Trigonal LaYCoNiSe6 from first principles

LaYCoNiSe6 was built from La2CoNiO6 (R-3) by replacing O by Se, then replacing 50% of the La by Y in an ordered pattern.

We optimised the atoms and lattice with plane-wave r2SCAN in our DFT code, keeping the symmetry. For comparison we relaxed it with the hybrid HSE06 (our DFT code) and PBEsol (our DFT code).

Computing times, on virtual CPUs of a shared AMD EPYC server
Method | k-points | One run
r2SCAN (our DFT code) | 5×5×5 | 78 s on 1 CPU
r2SCAN (VASP) | 5×5×5 | not given
PBEsol (our DFT code) | 5×5×5 | 40 s on 1 CPU
rSCAN (VASP) | 5×5×5 | not given
HSE06 (our DFT code) | 5×5×5 | 75 s on 6 CPUs
PBEsol+DMFT (w2dynamics) | 6×6×6 | not given
One run is the wall time to compute the 10-atom cell from scratch, at fixed geometry with those k-points, plus any analysis of its bands, orbitals and charges, which differs between methods. DMFT's k-points and times are for primitive cells, which can have fewer atoms, and one run covers its bands and all the iterations of its loop.

The properties listed below are for a state with no moment on Co or Ni. HSE06 tends to make a metal's bands too wide and its moments too large, so a GGA is often nearer to measurement. The density of states is a broadened average over interpolated bands, and can be 20% or more from the value at the Fermi level itself.

Trigonal, R3 (No. 146, hexagonal axes), with a = 7.130 Å, c = 14.208 Å
Se 9b (0.0031, 0.4030, 0.2496), 9b (0.2533, 0.3372, 0.0831)
Co 3a (0, 0, 0.4990)
Ni 3a (0, 0, 0.0005)
Y 3a (0, 0, 0.2525)
La 3a (0, 0, 0.7500)

Formation energy (eV/atom): r2SCAN gives −1.108, HSE06 gives −1.077, PBEsol gives −1.016
Volume per atom (Å³): r2SCAN gives 20.85, HSE06 gives 20.66, PBEsol gives 19.82
Bulk modulus (GPa): PBEsol gives 93
Density of states within 0.4 eV of E_F (states/eV per atom): r2SCAN gives 0.49, HSE06 gives 0.35, PBEsol gives 0.59
Shear modulus (GPa): PBEsol gives 23

It has no band gap in r2SCAN, and the states at the Fermi level are mainly Se p, Ni d and Co d. It has none in HSE06 either. The hybrid HISS+SOC in our DFT code has no result, as its electronic state failed the program's own checks. Dynamical mean-field theory (PBEsol+DMFT in w2dynamics; U = 7.3 eV and J = 0.88 eV on Co d; U = 8.5 eV and J = 0.93 eV on Ni d; a static U of 3 eV on Se p; no 4f states) describes the paramagnet at 600 K. Such results depend on U and J, and some true Mott insulators stay metals. The paramagnet is a Fermi liquid. It has a mass enhancement of 1.5 and no large unscreened d moment.

At 0 K, r2SCAN finds no imaginary vibration at the zone centre, though HSE06 finds it unstable, with imaginary vibration at the zone centre (down to 97i cm⁻¹). Its r2SCAN energy of mixing from La2CoNiSe6 and Y2CoNiSe6 in the R-3 structure is +9 meV/atom.